Relaxed structures: TiNi7

In TiNi7, one Ti atom in 4 was replaced by V, Mn or Hf. All runs used one cell of 32 atoms, in which the atoms and the lattice relaxed.

V substituting for Ti in TiNi7 (Fm-3m), 1 in 4, spin-polarized, relaxed in r2SCAN:
{"group": "Pm-3m", "cell": {"a": 7.042}, "sites": [["Ni", "1b", 0.5, 0.5, 0.5], ["Ni", "3d", 0, 0, 0.5], ["Ni", "12i", 0, 0.2472, 0.2472], ["Ni", "12j", 0.2493, 0.2493, 0.5], ["Ti", "3c", 0, 0.5, 0.5], ["V", "1a", 0, 0, 0]]}

V substituting for Ti in TiNi7 (Fm-3m), 1 in 4, spin-polarized, relaxed in PBEsol:
{"group": "Pm-3m", "cell": {"a": 7.011}, "sites": [["Ni", "1b", 0.5, 0.5, 0.5], ["Ni", "3d", 0, 0, 0.5], ["Ni", "12i", 0, 0.2472, 0.2472], ["Ni", "12j", 0.2493, 0.2493, 0.5], ["Ti", "3c", 0, 0.5, 0.5], ["V", "1a", 0, 0, 0]]}

Mn substituting for Ti in TiNi7 (Fm-3m), 1 in 4, spin-polarized, relaxed in r2SCAN:
{"group": "Pm-3m", "cell": {"a": 7.051}, "sites": [["Mn", "1a", 0, 0, 0], ["Ni", "1b", 0.5, 0.5, 0.5], ["Ni", "3d", 0, 0, 0.5], ["Ni", "12i", 0, 0.2496, 0.2496], ["Ni", "12j", 0.2499, 0.2499, 0.5], ["Ti", "3c", 0, 0.5, 0.5]]}

Mn substituting for Ti in TiNi7 (Fm-3m), 1 in 4, spin-polarized, relaxed in PBEsol:
{"group": "Pm-3m", "cell": {"a": 7.012}, "sites": [["Mn", "1a", 0, 0, 0], ["Ni", "1b", 0.5, 0.5, 0.5], ["Ni", "3d", 0, 0, 0.5], ["Ni", "12i", 0, 0.2488, 0.2488], ["Ni", "12j", 0.2497, 0.2497, 0.5], ["Ti", "3c", 0, 0.5, 0.5]]}

Hf substituting for Ti in TiNi7 (Fm-3m), 1 in 4, spin-polarized, relaxed in r2SCAN:
{"group": "Pm-3m", "cell": {"a": 7.09}, "sites": [["Hf", "1a", 0, 0, 0], ["Ni", "1b", 0.5, 0.5, 0.5], ["Ni", "3d", 0, 0, 0.5], ["Ni", "12i", 0, 0.2549, 0.2549], ["Ni", "12j", 0.2511, 0.2511, 0.5], ["Ti", "3c", 0, 0.5, 0.5]]}

Hf substituting for Ti in TiNi7 (Fm-3m), 1 in 4, spin-polarized, relaxed in PBEsol:
{"group": "Pm-3m", "cell": {"a": 7.056}, "sites": [["Hf", "1a", 0, 0, 0], ["Ni", "1b", 0.5, 0.5, 0.5], ["Ni", "3d", 0, 0, 0.5], ["Ni", "12i", 0, 0.2547, 0.2547], ["Ni", "12j", 0.2512, 0.2512, 0.5], ["Ti", "3c", 0, 0.5, 0.5]]}
